Computed properties of Mo2WSi3C6 (P3m1)

Mo2WSi3C6 was derived from Nb2WSi3C6 (P3m1; itself made from SiC by substitution) by replacing Nb by Mo.

We optimised the atoms and lattice with plane-wave r2SCAN in VASP, keeping the symmetry. For comparison we relaxed it with PBEsol (GPAW) and the machine-learned potential PET-OMat-S.

Computing times, on virtual CPUs of a shared AMD EPYC server
Method | k-points | One run
r2SCAN (VASP) | 12×12×2 | not given
PBEsol (GPAW) | 12×12×2 | 2.3 min on 4 CPUs
LAK (VASP) | 12×12×2 | not given
HSE06 (VASP) | 12×12×2 | not given
PET-OMat-S | n/a | under 1 s on 1 CPU
PBEsol+DMFT (w2dynamics) | 14×14×2 | not given
One run is the wall time to compute the 12-atom cell from scratch, at fixed geometry with those k-points, plus any analysis of its bands, orbitals and charges, which differs between methods. HSE06 (VASP) takes its exact exchange from every second k-point along each axis. DMFT's k-points and times are for primitive cells, which can have fewer atoms, and one run covers its bands and all the iterations of its loop.

The formation energy's elemental references include diamond-cubic C. Optical values are for the mean permittivity over polarisations, from direct transitions, broadened by 0.1 eV or more, and lack excitons, local fields and phonons. They have a k-mesh of their own (16×16×4), which can leave them a few per cent off. Free electrons have Gaussian fillings of 0.2 eV here, and an assumed damping of 0.1 eV. In tests on known metals, the reflectance of orange or red light was typically 5 points off, but up to 30 in coloured ones such as copper and gold. In tests on known crystals, the index and extinction at 193 nm were typically 0.1 off, and at times 0.6.

Property | r2SCAN | PBEsol | PET-OMat-S
Formation energy (eV/atom) | 0.091 | 0.176 | 0.149
Volume per atom (Å³) | 11.52 | 11.40 | 11.61
Reflectance at 589 nm (%) | 47.7 | 42.7 | n/a
Refractive index at 589 nm | 3.25 | 3.07 | n/a
Extinction coefficient at 193 nm | 1.69 | 1.89 | n/a
Bulk modulus (GPa) | n/a | n/a | 213

It has no band gap in r2SCAN, and the states at the Fermi level are mainly Mo d and W d. It has none in HSE06 either. Dynamical mean-field theory (PBEsol+DMFT in w2dynamics; U = 3.2 eV and J = 0.53 eV on Mo d) describes the paramagnet at 600 K. Such results depend on U and J. The paramagnet is a Fermi liquid. It has a mass enhancement of 1.1 and no large unscreened d moment.

At 0 K, PET-OMat-S finds no imaginary vibration in a supercell of 48 atoms. In r2SCAN it is unstable against its elements.

The crystal is trigonal (P3m1). Its primitive cell in POSCAR format:
Mo2WSi3C6
1.0
2.699 1.5583 0
-2.699 1.5583 0
0 0 16.4369
C Si Mo W
6 3 2 1
Direct
0.3333 0.6667 0.8827
0.3333 0.6667 0.3729
0.6667 0.3333 0.7315
0 0 0.1882
0 0 0.5521
0.6667 0.3333 0.0359
0.6667 0.3333 0.8469
0.6667 0.3333 0.1529
0.3333 0.6667 0.9995
0 0 0.3172
0.3333 0.6667 0.4937
0 0 0.6727